Relaxed structures: Ga3Al3P2As4

The amount of Hg in Ga3Al3P2As4 was varied, by putting it in place of one Al atom (next to 4 As) in cells of 36 and 24 atoms. In each cell the atoms and the lattice relaxed.

Ga3Al3P2As4 (Cm), relaxed in PBE (VASP):
{"group": "Cm", "cell": {"a": 13.267, "b": 4.004, "c": 11.319, "beta": 115.2}, "sites": [["Al", "2a", 0.1688, 0.5, 0.3317], ["Al", "2a", 0.3383, 0, 0.6744], ["Al", "2a", 0.4942, 0.5, 0.9941], ["As", "2a", 0.0002, 0.5, 0.3719], ["As", "2a", 0.1653, 0, 0.2027], ["As", "2a", 0.1678, 0, 0.7133], ["As", "2a", 0.3337, 0.5, 0.5448], ["Ga", "2a", 0.0009, 0, 0.5006], ["Ga", "2a", 0.1649, 0.5, 0.8405], ["Ga", "2a", 0.3335, 0, 0.1586], ["P", "2a", 0.3331, 0.5, 0.0389], ["P", "2a", 0.4992, 0, 0.8783]]}

Hg substituting for Al (next to 4 As) in Ga3Al3P2As4 (Cm), 11.1% Hg, relaxed in PBE (VASP):
36
Lattice="-6.6615 -5.9961 0.0165 -6.6615 5.9961 0.0165 4.8677 0 -10.3466" pbc="T T T"
Al -1.764 -2.001 -10.247
Al -8.398 0 -10.247
Al -1.764 2.001 -10.247
P -2.384 -4.001 -9.074
P -2.394 0 -9.061
P -2.384 4.001 -9.074
Ga -4.773 -3.997 -8.678
Ga -4.77 0 -8.675
Ga -4.773 3.997 -8.678
As -5.417 -1.995 -7.352
As 1.213 0 -7.383
As -5.417 1.995 -7.352
Al -1.22 -4.008 -6.999
Al -1.236 0 -6.97
Al -1.22 4.008 -6.999
As -8.529 0 -5.728
As -1.759 -2.018 -5.64
As -1.759 2.018 -5.64
Ga -4.191 -2.003 -5.175
Ga 2.404 0 -5.194
Ga -4.191 2.003 -5.175
As -4.722 0 -3.855
As -4.842 -3.99 -3.829
As -4.842 3.99 -3.829
Al -0.621 -2.006 -3.436
Hg -7.3 0 -3.438
Al -0.621 2.006 -3.436
As -1.19 0 -2.087
As -7.928 -2.097 -1.987
As -7.928 2.097 -1.987
Ga -3.695 -3.975 -1.608
Ga -3.647 0 -1.629
Ga -3.695 3.975 -1.608
P -4.277 -1.978 -0.378
P -10.91 0 -0.37
P -4.277 1.978 -0.378

Hg substituting for Al (next to 4 As) in Ga3Al3P2As4 (Cm), 11.1% Hg, relaxed in rev-vdW-DF2 (CP2K):
36
Lattice="-6.661 -5.9956 0.0158 -6.661 5.9956 0.0158 4.8662 0 -10.3471" pbc="T T T"
Al -1.763 -1.998 -10.247
Al -8.403 0 -10.241
Al -1.763 1.998 -10.247
P -2.37 -3.997 -9.072
P -2.382 0 -9.06
P -2.37 3.997 -9.072
Ga -4.754 -3.997 -8.69
Ga -4.75 0 -8.685
Ga -4.754 3.997 -8.69
As -5.417 -1.994 -7.361
As 1.213 0 -7.393
As -5.417 1.994 -7.361
Al -1.22 -4.011 -6.993
Al -1.234 0 -6.966
Al -1.22 4.011 -6.993
As -8.533 0 -5.728
As -1.752 -2.02 -5.639
As -1.752 2.02 -5.639
Ga -4.184 -2 -5.186
Ga 2.397 0 -5.193
Ga -4.184 2 -5.186
As -4.726 0 -3.859
As -4.856 -3.984 -3.835
As -4.856 3.984 -3.835
Al -0.632 -2.013 -3.427
Hg -7.31 0 -3.426
Al -0.632 2.013 -3.427
As -1.182 0 -2.085
As -7.941 -2.1 -1.975
As -7.941 2.1 -1.975
Ga -3.714 -3.986 -1.613
Ga -3.636 0 -1.634
Ga -3.714 3.986 -1.613
P -4.279 -1.978 -0.382
P -10.92 0 -0.365
P -4.279 1.978 -0.382

Hg substituting for Al (next to 4 As) in Ga3Al3P2As4 (Cm), 16.7% Hg, relaxed in PBE (VASP):
24
Lattice="-6.6811 1.9873 0.0209 0.0064 7.9703 0.0039 -1.7959 -1.9989 -10.3852" pbc="T T T"
Al -8.431 3.951 -10.301
Al -8.446 0.013 -10.24
P -2.39 0.016 -9.075
P -2.404 3.957 -9.15
Ga -4.782 0.002 -8.709
Ga -4.787 3.971 -8.728
As -5.439 1.99 -7.374
As -5.443 5.967 -7.404
Al -1.225 3.969 -7.074
Al -1.225 0 -7.004
As -1.824 5.946 -5.782
As -1.769 2.008 -5.671
Ga -4.202 1.996 -5.198
Ga -4.215 5.971 -5.22
As -4.718 7.965 -3.864
As -4.845 3.986 -3.848
Al -0.605 1.992 -3.487
Hg -0.618 5.979 -3.47
As -1.239 0.109 -1.992
As -1.276 3.866 -2.016
Ga -3.713 3.956 -1.613
Ga -3.677 7.988 -1.613
P -4.269 5.973 -0.392
P -4.306 1.986 -0.348

Hg substituting for Al (next to 4 As) in Ga3Al3P2As4 (Cm), 16.7% Hg, relaxed in rev-vdW-DF2 (CP2K):
24
Lattice="-6.6787 1.9862 0.0223 0.0073 7.9692 0.005 -1.7938 -2.0003 -10.394" pbc="T T T"
Al -8.443 0.007 -10.251
Al -8.431 3.957 -10.321
P -2.414 3.955 -9.167
P -2.372 0.02 -9.094
Ga -4.757 0.013 -8.713
Ga -4.803 3.979 -8.725
As -5.436 1.991 -7.368
As -5.44 5.978 -7.4
Al -1.229 3.964 -7.098
Al -1.226 -0.001 -7.017
As -1.823 5.939 -5.807
As -1.767 2.007 -5.687
Ga -4.197 1.986 -5.184
Ga -4.206 5.947 -5.21
As -4.709 7.95 -3.855
As -4.844 3.975 -3.831
Al -0.61 1.993 -3.504
Hg -0.626 5.973 -3.488
As -1.225 0.111 -2.001
As -1.281 3.859 -2.023
Ga -3.714 3.957 -1.589
Ga -3.658 7.996 -1.603
P -4.273 5.981 -0.388
P -4.304 1.984 -0.332
